Relaxed structures: TiAu4Zn3

In TiAu4Zn3, a fraction x of the Ti atoms was replaced by Hf. Every composition used one cell of 16 atoms with 2 of these sites, and the atoms and the lattice relaxed.

TiAu4Zn3 (Cmmm), relaxed in r2SCAN (VASP):
{"group": "Cmmm", "cell": {"a": 6.739, "b": 13.142, "c": 2.892}, "sites": [["Au", "8q", 0.236, 0.3739, 0.5], ["Ti", "2a", 0, 0, 0], ["Zn", "2b", 0, 0.5, 0], ["Zn", "4i", 0, 0.2383, 0]]}

HfTiAu8Zn6 (Cmmm), relaxed in PBEsol (VASP):
{"group": "Cmmm", "cell": {"a": 6.746, "b": 13.097, "c": 5.762}, "sites": [["Au", "16r", 0.2296, 0.3721, 0.2517], ["Hf", "2a", 0, 0, 0], ["Ti", "2d", 0, 0, 0.5], ["Zn", "2b", 0, 0.5, 0], ["Zn", "2c", 0, 0.5, 0.5], ["Zn", "4i", 0, 0.2367, 0], ["Zn", "4j", 0, 0.2333, 0.5]]}

HfAu4Zn3 (Cmmm), relaxed in r2SCAN (VASP):
{"group": "Cmmm", "cell": {"a": 6.766, "b": 13.443, "c": 2.911}, "sites": [["Au", "8q", 0.2269, 0.3705, 0.5], ["Hf", "2a", 0, 0, 0], ["Zn", "2b", 0, 0.5, 0], ["Zn", "4i", 0, 0.2339, 0]]}

HfAu4Zn3 (Cmmm), relaxed in PBEsol (VASP):
{"group": "Cmmm", "cell": {"a": 6.722, "b": 13.317, "c": 2.893}, "sites": [["Au", "8q", 0.2262, 0.3703, 0.5], ["Hf", "2a", 0, 0, 0], ["Zn", "2b", 0, 0.5, 0], ["Zn", "4i", 0, 0.2339, 0]]}
